Relaxed structures: FePd

In FePd, every Fe atom was replaced by Mn, Co or Ni. Each began in the structure of FePd, and the atoms and the lattice relaxed within its symmetry.

MnPd (P4/mmm), spin-polarized, not the ground state, relaxed in LDA (Quantum ESPRESSO):
{"group": "P4/mmm", "cell": {"a": 2.918, "c": 3.253}, "sites": [["Mn", "1a", 0, 0, 0], ["Pd", "1d", 0.5, 0.5, 0.5]]}

NiPd (P4/mmm), spin-polarized, relaxed in LDA (Quantum ESPRESSO):
{"group": "P4/mmm", "cell": {"a": 2.641, "c": 3.516}, "sites": [["Ni", "1a", 0, 0, 0], ["Pd", "1d", 0.5, 0.5, 0.5]]}
